Computed properties of YInAlN3 (Amm2)

YInAlN3 was built from YScAlN3 (Amm2; itself made from ScN by substitution) by replacing Sc by In.

How was it computed?
We optimised the atoms and lattice with plane-wave PBEsol in VASP, keeping the symmetry. We then ran the hybrid HSE06 (VASP) and LAK (VASP) on the result. For comparison we relaxed it with the machine-learned potential PET-OMat-S.

Computing times, on virtual CPUs of a shared server
Method | k-points | One run
PBEsol (VASP) | 6×6×6 | 3 min on 4 CPUs
LAK (VASP) | 6×6×6 | 4.9 min on 2 CPUs
HSE06 (VASP) | 3×3×3 | 4.9 min on 8 CPUs
PET-OMat-S | n/a | under 1 s on 1 CPU
One run is the wall time to compute the 12-atom cell from scratch, at fixed geometry with those k-points, plus any analysis of its bands, orbitals and charges, which differs between methods.

A machine-learned potential finds that this structure, once disturbed, distorts and gains at least 215 meV per atom.

Where are the atoms?
data_YInAlN3
_symmetry_space_group_name_H-M 'Amm2'
_symmetry_Int_Tables_number 38
_cell_length_a 4.53
_cell_length_b 4.575
_cell_length_c 14.257
_cell_angle_alpha 90
_cell_angle_beta 90
_cell_angle_gamma 90
loop_
_atom_site_label
_atom_site_fract_x
_atom_site_fract_y
_atom_site_fract_z
N1 0.5 0 0.3352
N2 0 0 0.8023
N3 0.5 0 0.6661
N4 0 0 0.5223
N5 0 0 0.1582
N6 0.5 0 0.9998
Al1 0 0 0.0249
Al2 0 0 0.664
In1 0 0 0.327
In2 0.5 0 0.1666
Y1 0.5 0 0.5041
Y2 0.5 0 0.8295

Y has 6 N at 2.28 to 2.43 Å.

What is known of its stability?
At 0 K, PET-OMat-S finds it unstable, with imaginary vibration at the zone centre (down to 310i cm⁻¹).

What does the calculation predict?
Band gap (eV): PBEsol gives 0.00, HSE06 gives 1.07, LAK gives 0.63
Formation energy (eV/atom): PBEsol gives −0.790, PET-OMat-S gives −0.686
Volume per atom (Å³): PBEsol gives 12.31, PET-OMat-S gives 12.69
Harmonic-mean electron mass (m_e): LAK gives 0.144

It has no band gap in PBEsol.